Computed properties of SnPt3S3Se5 (Pm)

The starting structure is that of PtSe2 (P-3m1), with 1/4 of the Pt replaced by Sn and 3/8 of the Se replaced by S in one ordered arrangement.

Method
The geometry is from r2SCAN+D3(BJ) (VASP, 450 eV cutoff) under symmetry constraints. Single-point runs followed with the hybrid HSE06+D3(BJ) (VASP) and MS0 (VASP). Values from rev-vdW-DF2 (VASP) follow a separate relaxation.

Computing times, on virtual CPUs of a shared Intel Xeon server
Method | k-points | One run
r2SCAN+D3(BJ) (VASP) | 5×9×3 | not given
r2SCAN+D3(BJ) (GPAW) | 5×9×3 | 5.9 min on 8 CPUs
rev-vdW-DF2 (VASP) | 5×9×3 | not given
r2SCAN+rVV10 (VASP) | 5×9×3 | not given
MS0 (VASP) | 5×9×3 | not given
HSE06+D3(BJ) (VASP) | 3×5×2 | not given
One run is the wall time to compute the 12-atom cell from scratch, at fixed geometry with those k-points, plus any analysis of its bands, orbitals and charges, which differs between methods.

Spin-orbit coupling is left out of the properties listed below, though the crystal holds Pt. The formation energy's elemental references include the S8 molecule. MS0 is the first meta-GGA “made simple”. MS0 typically makes a semiconductor's gap 0.6 eV too narrow. The density of states is a broadened average over interpolated bands, and can be 20% or more from the value at the Fermi level itself.

Structure
The crystal is monoclinic (Pm). Its primitive cell in extended XYZ format, in Å:
12
Lattice="0 6.365 0.0067 3.6814 0 0 0 0.0256 -11.0902" pbc="T T T"
S 0 4.092 -6.79
S 1.841 5.143 -4.121
S 1.841 1.116 -1.235
Se 1.841 5.368 -9.855
Se 0 4.291 -1.375
Se 1.841 1.16 -7.011
Se 0 2.21 -9.799
Se 0 2.2 -4.106
Sn 0 6.28 -5.501
Pt 0 0.073 -0.057
Pt 1.841 3.21 -0.055
Pt 1.841 3.174 -5.505

Properties
Property | Method and value
Band gap (eV) | r2SCAN+D3(BJ) gives 0.44, HSE06+D3(BJ) gives 0.82, rev-vdW-DF2 gives 0.00, MS0 gives 0.57
Formation energy (eV/atom) | r2SCAN+D3(BJ) gives −0.474, rev-vdW-DF2 gives −0.413
Volume per atom (Å³) | r2SCAN+D3(BJ) gives 21.66, rev-vdW-DF2 gives 21.23
Density of states within 0.4 eV of E_F (states/eV per atom) | rev-vdW-DF2 gives 0.19

In r2SCAN+D3(BJ) the gap is indirect; the valence edge is mainly Se p and S p. The tight-binding model GFN1-xTB has no result, as it relaxes the parent to another structure.